Orthorhombic Hf8Si7Ge from first principles

Hf8Si7Ge was built from Ti8Si7Ge (Pm; itself made from TiSi by substitution) by replacing Ti by Hf.

How was it computed?
Structure relaxed by r2SCAN in our DFT code. Also run on that structure: LDA (VASP). Relaxed separately: PBEsol (our DFT code) and the machine-learned potential PET-OMat-S.

Computing times, on virtual CPUs of a shared Intel Xeon (Granite Rapids) server
Method | k-points | One run
r2SCAN (our DFT code) | 9×4×4 | 2.8 min on 4 CPUs
r2SCAN (VASP) | 9×4×4 | not given
PBEsol (our DFT code) | 9×4×4 | 2.6 min on 2 CPUs
LDA (VASP) | 9×4×4 | not given
r2SCAN+rVV10 (VASP) | 9×4×4 | not given
PET-OMat-S | n/a | under 1 s on 1 CPU
One run is the wall time to compute the 16-atom cell from scratch, at fixed geometry with those k-points, plus any analysis of its bands, orbitals and charges, which differs between methods.

A machine-learned potential finds that this structure, once disturbed, distorts and gains at least 125 meV per atom. The density of states is a broadened average over interpolated bands, and can be 20% or more from the value at the Fermi level itself.

Where are the atoms?
The crystal is orthorhombic (Pmmm). Its primitive cell in fractional coordinates:
a, b, c = 3.858, 7.536, 9.775 Å; α, β, γ = 90°, 90°, 90°
Si 0 0.25 0.7246
Si 0.5 0.75 0.0087
Si 0.5 0.25 0.947
Si 0 0.25 0.2246
Si 0 0.75 0.2246
Si 0.5 0.75 0.4406
Si 0.5 0.25 0.5023
Hf 0 0.4991 0.9757
Hf 0.5 0.5059 0.7246
Hf 0.5 0.9941 0.7246
Hf 0 0.0009 0.9757
Hf 0 0.4991 0.4735
Hf 0.5 0.4878 0.2246
Hf 0.5 0.0122 0.2246
Hf 0 0.0009 0.4735
Ge 0 0.75 0.7246

What does the calculation predict?
Property | r2SCAN | PBEsol | PET-OMat-S | LDA
Formation energy (eV/atom) | −0.454 | −0.533 | −0.457 | n/a
Volume per atom (Å³) | 17.77 | 17.20 | 17.97 | n/a
Density of states within 0.4 eV of E_F (states/eV per atom) | 0.46 | 0.49 | n/a | 0.52

It has no band gap in r2SCAN, and the states at the Fermi level are mainly Hf d.

What is known of its stability?
At 0 K, PET-OMat-S finds it unstable, with imaginary vibration at the zone centre (down to 47i cm⁻¹).